Relaxed structures: Hg4S2SeTe

In Hg4S2SeTe, one Te atom in 4 was replaced by As, I or Bi. All runs used one cell of 32 atoms, in which the atoms and the lattice relaxed.

Hg4S2SeTe (I-42m), relaxed in BEEF-vdW (VASP):
{"group": "I-42m", "cell": {"a": 6.314, "c": 12.584}, "sites": [["Hg", "8i", 0.2413, 0.2413, 0.6346], ["S", "4d", 0, 0.5, 0.25], ["Se", "2b", 0, 0, 0.5], ["Te", "2a", 0, 0, 0]]}

As substituting for Te in Hg4S2SeTe (I-42m), 1 in 4, relaxed in r2SCAN (VASP):
{"group": "I-4m2", "cell": {"a": 8.629, "c": 24.754}, "sites": [["As", "2a", 0, 0, 0], ["Hg", "8i", 0, 0.238, 0.0618], ["Hg", "8i", 0, 0.2405, 0.818], ["Hg", "8i", 0, 0.2422, 0.3188], ["Hg", "8i", 0, 0.2621, 0.5674], ["S", "16j", 0.2477, 0.2495, 0.124], ["Se", "4e", 0, 0, 0.2508], ["Se", "4f", 0, 0.5, 0.0014], ["Te", "2b", 0, 0, 0.5], ["Te", "2c", 0, 0.5, 0.25], ["Te", "2d", 0, 0.5, 0.75]]}

As substituting for Te in Hg4S2SeTe (I-42m), 1 in 4, relaxed in PBEsol (VASP):
{"group": "I-4m2", "cell": {"a": 8.558, "c": 24.546}, "sites": [["As", "2a", 0, 0, 0], ["Hg", "8i", 0, 0.2392, 0.0623], ["Hg", "8i", 0, 0.2407, 0.8181], ["Hg", "8i", 0, 0.2419, 0.3187], ["Hg", "8i", 0, 0.262, 0.5674], ["S", "16j", 0.2478, 0.2496, 0.124], ["Se", "4e", 0, 0, 0.2506], ["Se", "4f", 0, 0.5, 0.0014], ["Te", "2b", 0, 0, 0.5], ["Te", "2c", 0, 0.5, 0.25], ["Te", "2d", 0, 0.5, 0.75]]}

As substituting for Te in Hg4S2SeTe (I-42m), 1 in 4, relaxed in BEEF-vdW (VASP):
{"group": "I-4m2", "cell": {"a": 8.828, "c": 25.36}, "sites": [["As", "2a", 0, 0, 0], ["Hg", "8i", 0, 0.2388, 0.0621], ["Hg", "8i", 0, 0.241, 0.8179], ["Hg", "8i", 0, 0.2423, 0.3186], ["Hg", "8i", 0, 0.2614, 0.5674], ["S", "16j", 0.2481, 0.2495, 0.1241], ["Se", "4e", 0, 0, 0.2506], ["Se", "4f", 0, 0.5, 0.001], ["Te", "2b", 0, 0, 0.5], ["Te", "2c", 0, 0.5, 0.25], ["Te", "2d", 0, 0.5, 0.75]]}

I substituting for Te in Hg4S2SeTe (I-42m), 1 in 4, relaxed in r2SCAN (VASP):
{"group": "I-4m2", "cell": {"a": 8.76, "c": 24.769}, "sites": [["Hg", "8i", 0, 0.2401, 0.8164], ["Hg", "8i", 0, 0.2406, 0.3168], ["Hg", "8i", 0, 0.2563, 0.5672], ["Hg", "8i", 0, 0.2829, 0.0746], ["I", "2a", 0, 0, 0], ["S", "16j", 0.2487, 0.2512, 0.8749], ["Se", "4e", 0, 0, 0.2504], ["Se", "4f", 0, 0.5, 0.5006], ["Te", "2b", 0, 0, 0.5], ["Te", "2c", 0, 0.5, 0.25], ["Te", "2d", 0, 0.5, 0.75]]}

I substituting for Te in Hg4S2SeTe (I-42m), 1 in 4, relaxed in PBEsol (VASP):
{"group": "I-4m2", "cell": {"a": 8.679, "c": 24.559}, "sites": [["Hg", "8i", 0, 0.2397, 0.8163], ["Hg", "8i", 0, 0.2413, 0.3172], ["Hg", "8i", 0, 0.2561, 0.5676], ["Hg", "8i", 0, 0.2807, 0.0737], ["I", "2a", 0, 0, 0], ["S", "16j", 0.2484, 0.251, 0.8748], ["Se", "4e", 0, 0, 0.2508], ["Se", "4f", 0, 0.5, 0.501], ["Te", "2b", 0, 0, 0.5], ["Te", "2c", 0, 0.5, 0.25], ["Te", "2d", 0, 0.5, 0.75]]}

I substituting for Te in Hg4S2SeTe (I-42m), 1 in 4, relaxed in BEEF-vdW (VASP):
{"group": "I-4m2", "cell": {"a": 8.967, "c": 25.351}, "sites": [["Hg", "8i", 0, 0.2403, 0.3164], ["Hg", "8i", 0, 0.2408, 0.8165], ["Hg", "8i", 0, 0.2568, 0.5667], ["Hg", "8i", 0, 0.2808, 0.0747], ["I", "2a", 0, 0, 0], ["S", "16j", 0.2487, 0.2509, 0.6251], ["Se", "4e", 0, 0, 0.2501], ["Se", "4f", 0, 0.5, 0.0001], ["Te", "2b", 0, 0, 0.5], ["Te", "2c", 0, 0.5, 0.25], ["Te", "2d", 0, 0.5, 0.75]]}

Bi substituting for Te in Hg4S2SeTe (I-42m), 1 in 4, spin-polarized, relaxed in r2SCAN (VASP):
{"group": "I-4m2", "cell": {"a": 8.656, "c": 25.101}, "sites": [["Bi", "2a", 0, 0, 0], ["Hg", "8i", 0, 0.2374, 0.3152], ["Hg", "8i", 0, 0.2443, 0.8184], ["Hg", "8i", 0, 0.2563, 0.0692], ["Hg", "8i", 0, 0.2592, 0.5672], ["S", "16j", 0.247, 0.2471, 0.3741], ["Se", "4e", 0, 0, 0.2473], ["Se", "4f", 0, 0.5, 0.0004], ["Te", "2b", 0, 0, 0.5], ["Te", "2c", 0, 0.5, 0.25], ["Te", "2d", 0, 0.5, 0.75]]}

Bi substituting for Te in Hg4S2SeTe (I-42m), 1 in 4, spin-polarized, relaxed in PBEsol (VASP):
{"group": "I-4m2", "cell": {"a": 8.582, "c": 24.893}, "sites": [["Bi", "2a", 0, 0, 0], ["Hg", "8i", 0, 0.2376, 0.3155], ["Hg", "8i", 0, 0.244, 0.8184], ["Hg", "8i", 0, 0.2572, 0.0694], ["Hg", "8i", 0, 0.2594, 0.5672], ["S", "16j", 0.2471, 0.2472, 0.3741], ["Se", "4e", 0, 0, 0.2475], ["Se", "4f", 0, 0.5, 0.0003], ["Te", "2b", 0, 0, 0.5], ["Te", "2c", 0, 0.5, 0.25], ["Te", "2d", 0, 0.5, 0.75]]}

Bi substituting for Te in Hg4S2SeTe (I-42m), 1 in 4, spin-polarized, relaxed in BEEF-vdW (VASP):
{"group": "I-4m2", "cell": {"a": 8.864, "c": 25.7}, "sites": [["Bi", "2a", 0, 0, 0], ["Hg", "8i", 0, 0.2377, 0.3151], ["Hg", "8i", 0, 0.2445, 0.8181], ["Hg", "8i", 0, 0.2569, 0.0696], ["Hg", "8i", 0, 0.2585, 0.5672], ["S", "16j", 0.2467, 0.2472, 0.6261], ["Se", "4e", 0, 0, 0.2474], ["Se", "4f", 0, 0.5, 0], ["Te", "2b", 0, 0, 0.5], ["Te", "2c", 0, 0.5, 0.25], ["Te", "2d", 0, 0.5, 0.75]]}
